Tetragonal TiVNi2Ge4 from first principles

TiVNi2Ge4 was derived from TiVNi2Si4 (Pmm2; itself made from TiSi by substitution) by rearranging the Ti and V atoms into a pattern of space group I4/mmm, then replacing Si by Ge.

Method
r2SCAN: meta-GGA DFT (VASP), gave the structure
PBEsol: plane-wave DFT (GPAW), relaxed for itself
MACE-MPA-0: machine-learned potential, relaxed for itself
N12: plane-wave DFT (VASP), at the r2SCAN geometry

Computing times, on virtual CPUs of a shared Intel Xeon server
Method | k-points | One run
r2SCAN (VASP) | 10×10×10 | not given
r2SCAN (GPAW) | 10×10×10 | 16 min on 8 CPUs
PBEsol (GPAW) | 10×10×10 | 6.5 min on 8 CPUs
N12 (VASP) | 10×10×10 | not given
MACE-MPA-0 | n/a | under 1 s on 1 CPU
One run is the wall time to compute the 8-atom cell from scratch, at fixed geometry with those k-points, plus any analysis of its bands, orbitals and charges, which differs between methods.

The properties listed below are for a state with no moment on Ni. N12 is a nonseparable gradient functional of the Minnesota family, fitted to molecules and solids. The density of states is a broadened average over interpolated bands, and can be 20% or more from the value at the Fermi level itself.

Structure
The crystal is tetragonal, I4/mmm (No. 139), with a = 5.588 Å, c = 6.977 Å. Its sites are Ge 8f (1/4, 1/4, 1/4); Ti 2b (0, 0, 1/2); V 2a (0, 0, 0); Ni 4c (0, 1/2, 0).

Stability
At 0 K, MACE-MPA-0 finds no imaginary vibration in a supercell of 64 atoms.

Properties
Formation energy (eV/atom): r2SCAN gives −0.170, PBEsol gives −0.288, MACE-MPA-0 gives −0.267
Volume per atom (Å³): r2SCAN gives 13.62, PBEsol gives 13.45, MACE-MPA-0 gives 13.74
Bulk modulus (GPa): MACE-MPA-0 gives 152
Density of states within 0.4 eV of E_F (states/eV per atom): r2SCAN gives 0.65, PBEsol gives 0.71, N12 gives 0.72

It has no band gap in r2SCAN.